Relaxed structures: As2Se3

In As2Se3, one Se atom in 18 (site 1 of 3) was replaced by P or S. All runs used one cell of 30 atoms, in which the atoms and the lattice relaxed.

P substituting for Se (site 1 of 3) in As2Se3 (C2/m), 1 in 18, relaxed in PBE+D3(BJ) (GPAW):
30
Lattice="-0.6506 5.5363 -6.6551 0.6506 5.5363 6.6551 9.2267 0 -0.0714" pbc="T T T"
P 6.105 5.536 -6.263
As 7.511 5.536 -4.291
Se 2.725 5.536 -3.674
Se 5.778 3.7 -3.064
Se 5.778 7.372 -3.064
As 0.953 3.736 -2.6
As 0.953 7.336 -2.6
Se 8.681 1.853 -1.705
Se 8.736 5.536 -1.655
Se 8.681 9.219 -1.705
As 3.939 5.536 -1.55
As 3.951 1.858 -1.539
As 3.951 9.215 -1.539
Se 2.606 3.69 -0.409
Se 2.606 7.383 -0.409
Se 6.63 3.705 0.349
Se 6.63 7.367 0.349
As 5.376 1.747 1.346
As 5.376 9.326 1.346
As 5.256 5.536 1.522
Se 0.502 1.844 1.651
Se 0.524 5.536 1.687
Se 0.502 9.229 1.651
As 8.194 3.679 2.628
As 8.194 7.393 2.628
Se 3.402 3.693 2.976
Se 3.402 7.38 2.976
Se 6.478 5.536 3.661
As 1.703 5.536 3.973
Se 3.279 5.536 6.254

S substituting for Se (site 1 of 3) in As2Se3 (C2/m), 1 in 18, relaxed in PBE+D3(BJ) (GPAW):
30
Lattice="-0.6848 5.5952 -6.5712 0.6848 5.5952 6.5712 9.2761 0 -0.0277" pbc="T T T"
S 5.879 5.595 -6.072
As 7.562 5.595 -3.958
Se 2.788 5.595 -3.673
Se 5.826 3.736 -2.926
Se 5.826 7.455 -2.926
As 1.011 3.712 -2.643
As 1.011 7.478 -2.643
Se 8.781 1.852 -1.663
Se 8.753 5.595 -1.68
Se 8.781 9.339 -1.663
As 3.968 1.865 -1.516
As 3.967 5.595 -1.512
As 3.968 9.325 -1.516
Se 2.619 3.729 -0.401
Se 2.619 7.461 -0.401
Se 6.671 3.709 0.374
Se 6.671 7.481 0.374
As 5.316 1.806 1.492
As 5.328 5.595 1.491
As 5.316 9.385 1.492
Se 0.504 1.871 1.625
Se 0.496 5.595 1.612
Se 0.504 9.319 1.625
As 8.255 3.73 2.585
As 8.255 7.46 2.585
Se 3.478 3.722 2.897
Se 3.478 7.469 2.897
Se 6.512 5.595 3.643
As 1.702 5.595 3.924
Se 3.297 5.595 6.161
